Sc2MoS (R-3m)

Sc2MoS was derived from Sc2BiS (R-3m) by replacing Bi by Mo.

r2SCAN: meta-GGA DFT (our DFT code), gave the structure
HSE06: hybrid DFT (our DFT code), relaxed for itself
PBEsol: plane-wave DFT (our DFT code), relaxed for itself

Computing times, on virtual CPUs of a shared AMD EPYC server
Method | k-points | One run
r2SCAN (our DFT code) | 10×10×10 | 52 s on 1 CPU
PBEsol (our DFT code) | 10×10×10 | 42 s on 1 CPU
r2SCAN+SOC (VASP) | 10×10×10 | not given
SCAN (VASP) | 10×10×10 | not given
HSE06 (our DFT code) | 8×8×8 | 42 s on 6 CPUs
One run is the wall time to compute the 4-atom cell from scratch, at fixed geometry with those k-points, plus any analysis of its bands, orbitals and charges, which differs between methods.

The cell's proportions changed by 31% as it relaxed. A machine-learned potential finds that this structure, once disturbed, distorts and gains at least 65 meV per atom. r2SCAN tends to overstate a metal's moments. The formation energy's elemental references include the S8 molecule. HSE06 tends to make a metal's bands too wide and its moments too large, so a GGA is often nearer to measurement. The density of states is a broadened average over interpolated bands, and can be 20% or more from the value at the Fermi level itself. Bulk Sc2MoS was computed with parallel spins. At its relaxed geometry under PBEsol, the lower of two antiparallel starts ends within 15 meV per magnetic atom, so the true order is left open. That test may not hold for r2SCAN, which finds much larger moments.

Property | Method and value
Formation energy (eV/atom) | r2SCAN gives −0.756, HSE06 gives −0.704, PBEsol gives −0.672
Spin moment per atom (μB) | r2SCAN gives 0.37, HSE06 gives 0.43, PBEsol gives 0.15
Volume per atom (Å³) | r2SCAN gives 18.68, HSE06 gives 18.63, PBEsol gives 17.84
Density of states at E_F (states/eV per atom) | r2SCAN gives 0.69, HSE06 gives 0.41, PBEsol gives 1.21
Highest phonon at Γ (cm⁻¹) | HSE06 gives 330, PBEsol gives 344

It has no band gap in r2SCAN, and the states at the Fermi level are mainly Sc d and Mo d. It has none in HSE06 either.

At 0 K, PBEsol finds it unstable against strain.

The crystal is trigonal (R-3m). Its primitive cell in extended XYZ format, in Å:
4
Lattice="1.6686 2.8901 0 -1.6686 2.8901 0 0 -1.9267 7.7481" pbc="T T T"
S 0 1.927 3.874
Sc 0 0 5.608
Sc 0 3.853 2.14
Mo 0 0 0